CsInBr3 (Imm2)

The starting structure is a calculated one from the Alexandria database (agm003048721).

r2SCAN: meta-GGA DFT (our DFT code), gave the structure
HSE06: hybrid DFT (our DFT code), at the r2SCAN geometry
PBEsol: plane-wave DFT (our DFT code), relaxed for itself

Computing times, on virtual CPUs of a shared AMD EPYC server
Method | k-points | One run
r2SCAN (our DFT code) | 5×5×5 | 2.1 min on 1 CPU
PBEsol (our DFT code) | 5×5×5 | 88 s on 1 CPU
r2SCAN+rVV10 (VASP) | 5×5×5 | not given
HSE06 (our DFT code) | 3×3×3 | 46 s on 2 CPUs
r2SCANh (our DFT code) | 3×3×3 | 62 s on 2 CPUs
One run is the wall time to compute the 10-atom cell from scratch, at fixed geometry with those k-points, plus any analysis of its bands, orbitals and charges, which differs between methods.

The formation energy's elemental references include the Br2 molecule.

Band gap (eV): r2SCAN gives 3.11, HSE06 gives 3.61, PBEsol gives 2.62
Formation energy (eV/atom): r2SCAN gives −1.538, PBEsol gives −1.345
Volume per atom (Å³): r2SCAN gives 44.96, PBEsol gives 43.25
Mean static permittivity: r2SCAN gives 5.1, PBEsol gives 5.6
Bulk modulus (GPa): PBEsol gives 6

In r2SCAN the valence edge is mainly Br p; the conduction edge is mainly In s and Br p. The machine-learned potential SevenNet-0 disagrees on the volume per atom, giving 48.44 Å³.

At 0 K, r2SCAN finds no imaginary vibration at the zone centre.

The crystal is orthorhombic (Imm2). Its primitive cell in JSON:
{"lattice_angstrom": [[7.393, 4.6632, 3.2604], [-7.393, -4.6632, 3.2604], [7.393, -4.6632, -3.2604]], "species": ["Br", "Br", "Br", "Br", "Br", "Br", "In", "In", "Cs", "Cs"], "fractional": [[0.0149, 0.7423, 0.7274], [0.0149, 0.2875, 0.2726], [0.6552, 0.2944, 0.926], [0.3684, 0.7293, 0.074], [0.6552, 0.7293, 0.3609], [0.3684, 0.2944, 0.6391], [0.6337, 0.282, 0.6483], [0.6337, 0.9854, 0.3517], [0.1852, 0.0077, 0.1775], [0.8302, 0.0077, 0.8225]]}